Relaxed structures: NaAlSi

Biaxial strain was applied to NaAlSi in the (001) plane. Positive strain is tensile. The atoms and the rest of the lattice relaxed, so that the only stress is the imposed one.

NaAlSi (P4/nmm), -2% biaxial strain in the (001) plane, relaxed in PBE+D3(BJ) (GPAW):
{"group": "P4/nmm", "origin": 2, "cell": {"a": 3.996, "c": 7.282}, "sites": [["Al", "2a", 0.25, 0.75, 0], ["Na", "2c", 0.25, 0.25, 0.3657], ["Si", "2c", 0.25, 0.25, 0.7856]]}

NaAlSi (P4/nmm), -1% biaxial strain in the (001) plane, relaxed in PBE+D3(BJ) (GPAW):
{"group": "P4/nmm", "origin": 2, "cell": {"a": 4.037, "c": 7.242}, "sites": [["Al", "2a", 0.25, 0.75, 0], ["Na", "2c", 0.25, 0.25, 0.3652], ["Si", "2c", 0.25, 0.25, 0.7861]]}

NaAlSi (P4/nmm), +1% biaxial strain in the (001) plane, relaxed in PBE+D3(BJ) (GPAW):
{"group": "P4/nmm", "origin": 2, "cell": {"a": 4.119, "c": 7.165}, "sites": [["Al", "2a", 0.25, 0.75, 0], ["Na", "2c", 0.25, 0.25, 0.3641], ["Si", "2c", 0.25, 0.25, 0.7873]]}

NaAlSi (P4/nmm), +2% biaxial strain in the (001) plane, relaxed in PBE+D3(BJ) (GPAW):
{"group": "P4/nmm", "origin": 2, "cell": {"a": 4.159, "c": 7.125}, "sites": [["Al", "2a", 0.25, 0.75, 0], ["Na", "2c", 0.25, 0.25, 0.3635], ["Si", "2c", 0.25, 0.25, 0.7882]]}

NaAlSi (P4/nmm), +2% biaxial strain in the (001) plane, other dimensions held, relaxed in PBE+D3(BJ) (GPAW):
{"group": "P4/nmm", "origin": 2, "cell": {"a": 4.159, "c": 7.204}, "sites": [["Al", "2a", 0.25, 0.75, 0], ["Na", "2c", 0.25, 0.25, 0.3636], ["Si", "2c", 0.25, 0.25, 0.7895]]}
